Relaxed structures: C16Co3CrNO14

Hydrostatic pressure was applied to C16Co3CrNO14. The atoms and the lattice relaxed at each pressure.

C16Co3CrNO14 (P21/m), relaxed in r2SCAN+rVV10:
{"group": "P2_1/m", "cell": {"a": 8.656, "b": 10.508, "c": 11.409, "beta": 90.31}, "sites": [["C", "2e", 0.0268, 0.25, 0.2778], ["C", "2e", 0.1204, 0.75, 0.942], ["C", "2e", 0.1551, 0.25, 0.9602], ["C", "2e", 0.265, 0.25, 0.7572], ["C", "2e", 0.2976, 0.25, 0.1575], ["C", "2e", 0.4083, 0.75, 0.4186], ["C", "4f", 0.0505, 0.1116, 0.6141], ["C", "4f", 0.0739, 0.0708, 0.1251], ["C", "4f", 0.2822, 0.5117, 0.7048], ["C", "4f", 0.3236, 0.1045, 0.4872], ["C", "4f", 0.4533, 0.6253, 0.201], ["Co", "2e", 0.4743, 0.25, 0.7113], ["Co", "4f", 0.2504, 0.1331, 0.6315], ["Cr", "2e", 0.0838, 0.25, 0.1196], ["N", "2e", 0.2043, 0.25, 0.8637], ["O", "2e", 0.0046, 0.75, 0.6243], ["O", "2e", 0.2399, 0.75, 0.985], ["O", "2e", 0.3392, 0.75, 0.5035], ["O", "2e", 0.4279, 0.25, 0.1731], ["O", "4f", 0.0605, 0.5374, 0.1324], ["O", "4f", 0.079, 0.593, 0.3962], ["O", "4f", 0.2968, 0.6055, 0.7539], ["O", "4f", 0.3712, 0.0853, 0.3956], ["O", "4f", 0.4108, 0.5459, 0.1408]]}

C16Co3CrNO14 (P21/m), relaxed in rVV10:
{"group": "P2_1/m", "cell": {"a": 8.749, "b": 10.638, "c": 11.499, "beta": 90.31}, "sites": [["C", "2e", 0.0257, 0.25, 0.279], ["C", "2e", 0.1222, 0.75, 0.941], ["C", "2e", 0.1536, 0.25, 0.9597], ["C", "2e", 0.2644, 0.25, 0.7576], ["C", "2e", 0.2974, 0.25, 0.1581], ["C", "2e", 0.4054, 0.75, 0.4166], ["C", "4f", 0.0492, 0.1105, 0.6143], ["C", "4f", 0.0749, 0.0706, 0.1253], ["C", "4f", 0.284, 0.5135, 0.704], ["C", "4f", 0.323, 0.1038, 0.4855], ["C", "4f", 0.4526, 0.625, 0.1975], ["Co", "2e", 0.4754, 0.25, 0.7136], ["Co", "4f", 0.2502, 0.1323, 0.6313], ["Cr", "2e", 0.0832, 0.25, 0.1199], ["N", "2e", 0.2027, 0.25, 0.8633], ["O", "2e", 0.006, 0.75, 0.6231], ["O", "2e", 0.2419, 0.75, 0.9832], ["O", "2e", 0.3356, 0.75, 0.5012], ["O", "2e", 0.4274, 0.25, 0.1741], ["O", "4f", 0.0635, 0.5375, 0.1325], ["O", "4f", 0.08, 0.5919, 0.3956], ["O", "4f", 0.2999, 0.6076, 0.752], ["O", "4f", 0.3698, 0.0846, 0.3937], ["O", "4f", 0.4103, 0.5462, 0.1367]]}

C16Co3CrNO14 (P21/m), at 2 GPa, relaxed in r2SCAN+rVV10:
{"group": "P2_1/m", "cell": {"a": 8.325, "b": 10.087, "c": 11.074, "beta": 90.8}, "sites": [["C", "2e", 0.0252, 0.25, 0.2859], ["C", "2e", 0.1285, 0.75, 0.9426], ["C", "2e", 0.1535, 0.25, 0.9613], ["C", "2e", 0.2698, 0.25, 0.7545], ["C", "2e", 0.3061, 0.25, 0.1522], ["C", "2e", 0.3958, 0.75, 0.4227], ["C", "4f", 0.048, 0.1075, 0.6105], ["C", "4f", 0.073, 0.0642, 0.1299], ["C", "4f", 0.2872, 0.5188, 0.7034], ["C", "4f", 0.3282, 0.1031, 0.476], ["C", "4f", 0.4461, 0.6213, 0.1928], ["Co", "2e", 0.4868, 0.25, 0.712], ["Co", "4f", 0.2555, 0.1295, 0.6251], ["Cr", "2e", 0.0821, 0.25, 0.1236], ["N", "2e", 0.2058, 0.25, 0.863], ["O", "2e", 0.0086, 0.75, 0.6138], ["O", "2e", 0.2506, 0.75, 0.9906], ["O", "2e", 0.3322, 0.75, 0.5134], ["O", "2e", 0.4429, 0.25, 0.1542], ["O", "4f", 0.0611, 0.5487, 0.1375], ["O", "4f", 0.0872, 0.5887, 0.396], ["O", "4f", 0.2993, 0.613, 0.7594], ["O", "4f", 0.3741, 0.0882, 0.3802], ["O", "4f", 0.4131, 0.5401, 0.1253]]}

C16Co3CrNO14 (P21/m), at 2 GPa, relaxed in rVV10:
{"group": "P2_1/m", "cell": {"a": 8.399, "b": 10.189, "c": 11.159, "beta": 90.72}, "sites": [["C", "2e", 0.024, 0.25, 0.2872], ["C", "2e", 0.131, 0.75, 0.9417], ["C", "2e", 0.1515, 0.25, 0.9607], ["C", "2e", 0.2691, 0.25, 0.7547], ["C", "2e", 0.3058, 0.25, 0.1527], ["C", "2e", 0.3927, 0.75, 0.4211], ["C", "4f", 0.0464, 0.1065, 0.6109], ["C", "4f", 0.0734, 0.0636, 0.1299], ["C", "4f", 0.289, 0.5207, 0.7028], ["C", "4f", 0.3282, 0.1024, 0.4743], ["C", "4f", 0.4454, 0.6205, 0.1895], ["Co", "2e", 0.4881, 0.25, 0.7143], ["Co", "4f", 0.2554, 0.1285, 0.6247], ["Cr", "2e", 0.0809, 0.25, 0.1239], ["N", "2e", 0.2038, 0.25, 0.8623], ["O", "2e", 0.0096, 0.75, 0.6123], ["O", "2e", 0.2533, 0.75, 0.9892], ["O", "2e", 0.3292, 0.75, 0.512], ["O", "2e", 0.4427, 0.25, 0.155], ["O", "4f", 0.0635, 0.5493, 0.1372], ["O", "4f", 0.0888, 0.5879, 0.3947], ["O", "4f", 0.302, 0.6149, 0.7586], ["O", "4f", 0.3737, 0.0876, 0.3782], ["O", "4f", 0.4132, 0.5395, 0.1216]]}

C16Co3CrNO14 (P21/m), at 4 GPa, relaxed in r2SCAN+rVV10:
{"group": "P2_1/m", "cell": {"a": 8.145, "b": 9.821, "c": 10.913, "beta": 90.87}, "sites": [["C", "2e", 0.0269, 0.25, 0.2884], ["C", "2e", 0.129, 0.75, 0.9447], ["C", "2e", 0.1555, 0.25, 0.9609], ["C", "2e", 0.2742, 0.25, 0.7518], ["C", "2e", 0.3132, 0.25, 0.1465], ["C", "2e", 0.3889, 0.75, 0.4277], ["C", "4f", 0.0478, 0.1055, 0.6082], ["C", "4f", 0.0741, 0.0599, 0.132], ["C", "4f", 0.2894, 0.5221, 0.7039], ["C", "4f", 0.3312, 0.1024, 0.469], ["C", "4f", 0.4413, 0.6192, 0.1903], ["Co", "2e", 0.4951, 0.25, 0.7102], ["Co", "4f", 0.2594, 0.1271, 0.6207], ["Cr", "2e", 0.084, 0.25, 0.1244], ["N", "2e", 0.2094, 0.25, 0.8615], ["O", "2e", 0.0085, 0.75, 0.6101], ["O", "2e", 0.2519, 0.75, 0.9961], ["O", "2e", 0.3295, 0.75, 0.5219], ["O", "2e", 0.4525, 0.25, 0.1396], ["O", "4f", 0.0615, 0.5558, 0.141], ["O", "4f", 0.0907, 0.5876, 0.3957], ["O", "4f", 0.2982, 0.6143, 0.7666], ["O", "4f", 0.3748, 0.0912, 0.3705], ["O", "4f", 0.4148, 0.5377, 0.1184]]}

C16Co3CrNO14 (P21/m), at 4 GPa, relaxed in rVV10:
{"group": "P2_1/m", "cell": {"a": 8.213, "b": 9.912, "c": 10.989, "beta": 90.76}, "sites": [["C", "2e", 0.0258, 0.25, 0.2899], ["C", "2e", 0.1312, 0.75, 0.9438], ["C", "2e", 0.1531, 0.25, 0.9602], ["C", "2e", 0.2733, 0.25, 0.7517], ["C", "2e", 0.3135, 0.25, 0.1459], ["C", "2e", 0.3859, 0.75, 0.4262], ["C", "4f", 0.0463, 0.1045, 0.6084], ["C", "4f", 0.0749, 0.0592, 0.1321], ["C", "4f", 0.2913, 0.524, 0.7032], ["C", "4f", 0.3316, 0.1018, 0.4669], ["C", "4f", 0.4409, 0.6183, 0.1868], ["Co", "2e", 0.4964, 0.25, 0.7126], ["Co", "4f", 0.2595, 0.1261, 0.62], ["Cr", "2e", 0.0831, 0.25, 0.1248], ["N", "2e", 0.2067, 0.25, 0.8605], ["O", "2e", 0.0099, 0.75, 0.6085], ["O", "2e", 0.2539, 0.75, 0.9953], ["O", "2e", 0.3271, 0.75, 0.5209], ["O", "2e", 0.4528, 0.25, 0.1376], ["O", "4f", 0.0644, 0.5567, 0.1408], ["O", "4f", 0.0923, 0.5868, 0.3942], ["O", "4f", 0.3008, 0.616, 0.7662], ["O", "4f", 0.3746, 0.0913, 0.368], ["O", "4f", 0.4156, 0.537, 0.1143]]}
